Relaxed structures from a DFT study of F on O's site in MgO (Fm-3m)

They can include metastable forms, forms that only their symmetry keeps from distorting, and reference structures, such as a clean host or a free molecule. Many lattices were held, and may come from another functional.

A supercell with the defect (1 F, 32 Mg and 31 O atoms, charge +1), relaxed in r2SCAN:
64
Lattice="0 8.3859 0 -8.3859 0 0 0 0 8.3859" pbc="T T T"
O -6.29 0.024 0.024
O -2.097 0.006 0.006
O -8.363 2.097 0.024
O -4.217 2.097 0.024
O -6.29 4.17 0.024
O -2.097 4.187 0.006
O -8.38 6.29 0.006
O -4.199 6.29 0.006
O -8.363 0.024 2.096
O -4.217 0.024 2.096
F -6.29 2.097 2.096
Mg -4.097 2.097 2.096
O -2.097 2.097 2.096
Mg -0.097 2.097 2.096
O -8.363 4.17 2.096
O -4.217 4.17 2.096
Mg -2.097 4.206 2.097
Mg -6.29 4.289 2.097
O -6.29 6.29 2.096
Mg -4.18 6.29 2.096
O -2.097 6.29 2.096
Mg -0.013 6.29 2.096
Mg -6.29 8.29 2.096
Mg -2.097 8.373 2.096
O -6.29 0.024 4.169
Mg -4.192 -0.001 4.194
O -2.097 0.006 4.187
Mg -0.002 -0.001 4.194
O -8.363 2.097 4.169
O -4.217 2.097 4.169
Mg -2.097 2.097 4.206
O -6.29 4.17 4.169
Mg -4.192 4.195 4.194
O -2.097 4.188 4.187
Mg -0.002 4.195 4.194
O -8.38 6.29 4.187
Mg -6.29 6.29 4.206
O -4.199 6.29 4.187
Mg -2.097 6.29 4.199
Mg -6.29 2.097 4.289
O -8.38 0.006 6.289
O -4.199 0.006 6.289
O -6.29 2.097 6.289
Mg -4.18 2.097 6.289
O -2.097 2.097 6.289
Mg -0.013 2.097 6.289
O -8.38 4.187 6.289
Mg -6.29 4.206 6.29
O -4.199 4.187 6.289
Mg -2.097 4.199 6.29
O -6.29 6.29 6.289
Mg -4.188 6.29 6.289
O -2.097 6.29 6.289
Mg -0.006 6.29 6.289
Mg -6.29 8.373 6.289
Mg -2.097 8.381 6.289
Mg -6.29 2.097 8.29
Mg -4.192 -0.001 8.385
Mg -0.002 -0.001 8.385
Mg -2.097 2.097 8.373
Mg -4.192 4.194 8.385
Mg -0.002 4.194 8.385
Mg -6.29 6.29 8.373
Mg -2.097 6.29 8.38

A supercell with the defect (1 F, 108 Mg and 107 O atoms, charge +1), relaxed in r2SCAN:
216
Lattice="0 12.5789 0 -12.5789 0 0 0 0 12.5789" pbc="T T T"
O -10.483 0.025 0.025
O -6.295 0.005 0.005
O -2.091 0.005 0.005
O -12.554 2.097 0.025
O -8.411 2.097 0.025
O -10.483 4.168 0.025
O -6.295 4.188 0.005
O -2.091 4.188 0.005
O -12.574 6.284 0.005
O -8.391 6.284 0.005
O -4.193 6.288 0.001
O -6.291 8.386 0.001
O -2.095 8.386 0.001
O -12.574 10.488 0.005
O -8.391 10.488 0.005
O -4.193 10.484 0.001
O -12.554 0.025 2.096
O -8.411 0.025 2.096
F -10.482 2.097 2.096
Mg -8.281 2.097 2.096
O -6.272 2.097 2.096
Mg -4.193 2.097 2.096
O -2.114 2.097 2.096
Mg -0.105 2.097 2.096
O -12.554 4.168 2.096
O -8.411 4.168 2.096
Mg -6.276 4.203 2.097
O -4.193 4.195 2.097
Mg -2.11 4.203 2.097
Mg -10.482 4.298 2.097
O -10.482 6.307 2.097
Mg -8.376 6.303 2.097
O -6.294 6.285 2.097
Mg -4.193 6.293 2.097
O -2.092 6.285 2.097
Mg -0.01 6.303 2.097
Mg -10.482 8.386 2.096
O -8.385 8.386 2.096
Mg -6.286 8.386 2.096
O -4.193 8.386 2.096
Mg -2.1 8.386 2.096
O -0.002 8.386 2.096
O -10.483 10.465 2.096
Mg -8.376 10.469 2.096
O -6.294 10.487 2.096
Mg -4.193 10.479 2.096
O -2.092 10.487 2.096
Mg -0.01 10.469 2.096
Mg -10.482 12.474 2.096
Mg -6.276 12.569 2.096
O -4.193 12.578 2.096
Mg -2.11 12.569 2.096
O -10.483 0.026 4.168
O -6.295 0.005 4.188
O -2.091 0.005 4.188
O -12.554 2.097 4.168
O -8.411 2.097 4.168
Mg -6.276 2.097 4.203
O -4.193 2.097 4.194
Mg -2.11 2.097 4.203
O -10.483 4.168 4.168
Mg -8.384 4.196 4.195
O -6.295 4.189 4.188
Mg -4.193 4.195 4.195
O -2.091 4.188 4.188
Mg -0.002 4.196 4.195
O -12.574 6.284 4.188
Mg -10.482 6.303 4.203
O -8.391 6.284 4.188
Mg -6.288 6.291 4.196
O -4.193 6.288 4.192
Mg -2.098 6.291 4.196
O -10.483 8.386 4.194
Mg -8.384 8.386 4.195
O -6.291 8.386 4.192
Mg -4.193 8.386 4.195
O -2.095 8.386 4.192
Mg -0.002 8.386 4.195
O -12.574 10.488 4.188
Mg -10.483 10.469 4.203
O -8.391 10.488 4.188
Mg -6.288 10.481 4.196
O -4.193 10.484 4.192
Mg -2.098 10.481 4.196
Mg -8.384 12.577 4.195
Mg -4.193 12.577 4.195
Mg -0.002 12.577 4.195
Mg -10.483 2.097 4.298
O -12.574 0.005 6.284
O -8.391 0.005 6.284
O -4.193 0.001 6.288
O -10.483 2.097 6.307
Mg -8.376 2.097 6.302
O -6.294 2.097 6.285
Mg -4.193 2.097 6.293
O -2.092 2.097 6.285
Mg -0.01 2.097 6.303
O -12.574 4.188 6.284
Mg -10.483 4.203 6.303
O -8.391 4.188 6.284
Mg -6.288 4.196 6.291
O -4.193 4.192 6.288
Mg -2.098 4.196 6.291
O -10.483 6.285 6.285
Mg -8.383 6.291 6.291
O -6.291 6.288 6.288
Mg -4.193 6.291 6.291
O -2.095 6.288 6.288
Mg -0.003 6.291 6.291
Mg -10.483 8.386 6.293
O -8.387 8.386 6.288
Mg -6.288 8.386 6.291
O -4.193 8.386 6.289
Mg -2.098 8.386 6.291
O 0.001 8.386 6.288
O -10.483 10.487 6.285
Mg -8.383 10.481 6.291
O -6.291 10.484 6.288
Mg -4.193 10.481 6.291
O -2.095 10.484 6.288
Mg -0.003 10.481 6.291
Mg -10.483 12.569 6.303
Mg -6.288 12.576 6.291
Mg -2.098 12.576 6.291
O -6.291 0.001 8.386
O -2.095 0.001 8.386
Mg -10.482 2.097 8.386
O -8.385 2.097 8.386
Mg -6.286 2.097 8.386
O -4.193 2.097 8.386
Mg -2.1 2.097 8.386
O -0.002 2.097 8.386
O -10.483 4.194 8.386
Mg -8.384 4.195 8.386
O -6.291 4.192 8.386
Mg -4.193 4.195 8.386
O -2.095 4.192 8.386
Mg -0.002 4.195 8.386
Mg -10.482 6.293 8.386
O -8.387 6.288 8.386
Mg -6.288 6.291 8.386
O -4.193 6.289 8.386
Mg -2.098 6.291 8.386
O 0.001 6.288 8.386
O -10.483 8.386 8.386
Mg -8.384 8.386 8.386
O -6.29 8.386 8.386
Mg -4.193 8.386 8.386
O -2.096 8.386 8.386
Mg -0.002 8.386 8.386
Mg -10.483 10.479 8.386
O -8.387 10.484 8.386
Mg -6.288 10.481 8.386
O -4.193 10.483 8.386
Mg -2.098 10.481 8.386
O 0.001 10.484 8.386
O -10.483 12.578 8.386
Mg -8.384 12.577 8.386
Mg -4.193 12.577 8.386
Mg -0.002 12.577 8.386
O -12.574 0.005 10.487
O -8.391 0.005 10.488
O -4.193 0.001 10.484
O -10.483 2.096 10.465
Mg -8.376 2.096 10.469
O -6.294 2.097 10.487
Mg -4.193 2.097 10.479
O -2.092 2.097 10.486
Mg -0.01 2.096 10.469
O -12.574 4.188 10.488
Mg -10.483 4.203 10.469
O -8.391 4.188 10.488
Mg -6.288 4.196 10.481
O -4.193 4.192 10.484
Mg -2.098 4.196 10.481
O -10.483 6.285 10.487
Mg -8.383 6.291 10.481
O -6.291 6.288 10.484
Mg -4.193 6.291 10.481
O -2.095 6.288 10.484
Mg -0.003 6.291 10.481
Mg -10.483 8.386 10.479
O -8.387 8.386 10.484
Mg -6.288 8.386 10.481
O -4.193 8.386 10.483
Mg -2.098 8.386 10.481
O 0.001 8.386 10.484
O -10.483 10.487 10.486
Mg -8.383 10.481 10.481
O -6.291 10.484 10.484
Mg -4.193 10.481 10.481
O -2.095 10.484 10.484
Mg -0.003 10.481 10.481
Mg -10.483 12.569 10.469
Mg -6.288 12.576 10.481
Mg -2.098 12.576 10.481
Mg -10.483 2.097 12.474
Mg -6.276 2.097 12.569
O -4.193 2.097 12.577
Mg -2.11 2.096 12.569
Mg -8.384 4.195 12.577
Mg -4.193 4.195 12.577
Mg -0.002 4.195 12.576
Mg -10.482 6.303 12.569
Mg -6.288 6.291 12.576
Mg -2.098 6.291 12.576
O -10.483 8.386 12.577
Mg -8.384 8.386 12.577
Mg -4.193 8.386 12.577
Mg -0.002 8.386 12.577
Mg -10.483 10.469 12.569
Mg -6.288 10.481 12.576
Mg -2.098 10.481 12.576
Mg -8.384 12.577 12.576
Mg -4.193 12.577 12.577
Mg -0.002 12.576 12.576

A supercell with the defect (1 F, 32 Mg and 31 O atoms, charge +1), relaxed in HSE06 with r2SCAN's correction to the forces for the k-mesh:
64
Lattice="0 8.3936 0 -8.3936 0 0 0 0 8.3936" pbc="T T T"
O -6.296 0.024 0.023
O -2.099 0.006 0.006
O -8.37 2.099 0.023
O -4.221 2.099 0.023
O -6.296 4.174 0.024
O -2.099 4.191 0.006
O -8.388 6.296 0.006
O -4.203 6.296 0.006
O -8.37 0.024 2.098
O -4.221 0.024 2.098
F -6.296 2.099 2.098
Mg -4.099 2.099 2.098
O -2.099 2.099 2.098
Mg -0.098 2.099 2.098
O -8.37 4.174 2.098
O -4.221 4.174 2.098
Mg -2.099 4.211 2.098
Mg -6.296 4.295 2.098
O -6.296 6.296 2.098
Mg -4.184 6.296 2.098
O -2.099 6.296 2.098
Mg -0.014 6.296 2.098
Mg -6.296 8.296 2.098
Mg -2.099 8.381 2.098
O -6.296 0.024 4.173
Mg -4.196 -0.001 4.198
O -2.099 0.006 4.191
Mg -0.002 -0.001 4.198
O -8.37 2.099 4.173
O -4.221 2.099 4.173
Mg -2.099 2.099 4.21
O -6.296 4.174 4.173
Mg -4.196 4.198 4.198
O -2.099 4.191 4.191
Mg -0.002 4.198 4.198
O -8.388 6.296 4.191
Mg -6.296 6.296 4.21
O -4.203 6.296 4.191
Mg -2.099 6.296 4.203
Mg -6.296 2.099 4.295
O -8.388 0.006 6.295
O -4.203 0.006 6.295
O -6.296 2.099 6.295
Mg -4.184 2.099 6.295
O -2.099 2.099 6.295
Mg -0.014 2.099 6.295
O -8.388 4.191 6.295
Mg -6.296 4.211 6.295
O -4.203 4.191 6.295
Mg -2.099 4.203 6.295
O -6.296 6.296 6.295
Mg -4.191 6.296 6.295
O -2.099 6.296 6.295
Mg -0.006 6.296 6.295
Mg -6.296 8.381 6.295
Mg -2.099 8.388 6.295
Mg -6.296 2.099 8.295
Mg -4.196 -0.001 8.392
Mg -0.002 -0.001 8.392
Mg -2.099 2.099 8.38
Mg -4.196 4.198 8.392
Mg -0.002 4.198 8.392
Mg -6.296 6.296 8.38
Mg -2.099 6.296 8.388

A supercell with the defect (1 F, 32 Mg and 31 O atoms, charge +1), relaxed in PBEsol with r2SCAN's correction to the forces for the k-mesh:
64
Lattice="0 8.4158 0 -8.4158 0 0 0 0 8.4158" pbc="T T T"
O -6.312 0.024 0.024
O -2.104 0.006 0.006
O -8.392 2.104 0.024
O -4.232 2.104 0.024
O -6.312 4.185 0.024
O -2.104 4.203 0.006
O -8.41 6.312 0.006
O -4.214 6.312 0.006
O -8.392 0.024 2.104
O -4.232 0.024 2.104
F -6.312 2.104 2.104
Mg -4.112 2.104 2.104
O -2.104 2.104 2.104
Mg -0.097 2.104 2.104
O -8.392 4.185 2.104
O -4.232 4.185 2.104
Mg -2.104 4.221 2.104
Mg -6.312 4.305 2.104
O -6.312 6.312 2.104
Mg -4.195 6.312 2.104
O -2.104 6.312 2.104
Mg -0.013 6.312 2.104
Mg -6.312 8.32 2.104
Mg -2.104 8.403 2.104
O -6.312 0.024 4.184
Mg -4.207 -0.001 4.209
O -2.104 0.006 4.202
O -8.392 2.104 4.184
O -4.232 2.104 4.184
Mg -2.104 2.104 4.221
O -6.312 4.185 4.184
Mg -4.207 4.209 4.209
O -2.104 4.202 4.202
Mg -0.002 4.209 4.209
O -8.41 6.312 4.202
Mg -6.312 6.312 4.221
O -4.214 6.312 4.202
Mg -2.104 6.312 4.214
Mg -0.002 8.415 4.209
Mg -6.312 2.104 4.304
O -8.41 0.006 6.312
O -4.214 0.006 6.312
O -6.312 2.104 6.312
Mg -4.195 2.104 6.312
O -2.104 2.104 6.312
Mg -0.013 2.104 6.312
O -8.41 4.202 6.312
Mg -6.312 4.221 6.312
O -4.214 4.203 6.312
Mg -2.104 4.214 6.312
O -6.312 6.312 6.312
Mg -4.203 6.312 6.312
O -2.104 6.312 6.312
Mg -0.006 6.312 6.312
Mg -6.312 8.403 6.312
Mg -2.104 8.41 6.312
Mg -6.312 2.104 8.319
Mg -2.104 2.104 8.403
Mg -4.207 4.21 8.415
Mg -0.002 4.209 8.415
Mg -6.312 6.312 8.403
Mg -2.104 6.312 8.41
Mg -4.207 8.415 8.415
Mg -0.002 8.415 8.415
